Computed properties of TeSe7 (Pm-3m)

This crystal was built from Te (Pmc21) by replacing 87.5% of the Te by Se in an ordered pattern.

VASP relaxed the cell in PBEsol, with PBE PAW potentials (Se, Te), a 370 eV cutoff, Gaussian smearing of 0.1 eV. A copy was also relaxed with the machine-learned potential PET-OMAD-S.

Computing times, on virtual CPUs of a shared server
Method | k-points | One run
PBEsol (VASP) | 6×6×6 | 32 s on 1 CPU
PET-OMAD-S | n/a | 1.4 s on 1 CPU
One run is the wall time to compute the 8-atom cell from scratch, at fixed geometry with those k-points, plus any analysis of its bands, orbitals and charges, which differs between methods.

A machine-learned potential finds that this structure, once disturbed, distorts and gains at least 50 meV per atom. The density of states is a broadened average over interpolated bands, and can be 20% or more from the value at the Fermi level itself. PBEsol: This metal's shear constants change too much with the k-mesh or smearing to give.

The crystal is cubic, Pm-3m (No. 221), with a = 5.677 Å. Its sites are Se 3c (0, 1/2, 1/2), 1b (1/2, 1/2, 1/2), 3d (0, 0, 1/2); Te 1a (0, 0, 0).

Property | PBEsol | PET-OMAD-S
Formation energy (eV/atom) | 0.096 | 0.091
Volume per atom (Å³) | 22.87 | 22.79
Bulk modulus (GPa) | 78 | 72
Density of states within 0.4 eV of E_F (states/eV per atom) | 0.52 | n/a

It has no band gap in PBEsol, and the states at the Fermi level are mainly Se p.

At 0 K, PBEsol finds no imaginary vibration at the zone centre, though PET-OMAD-S finds it unstable, with imaginary vibration in a supercell of 64 atoms (down to 73i cm⁻¹). In PBEsol it is unstable against its elements.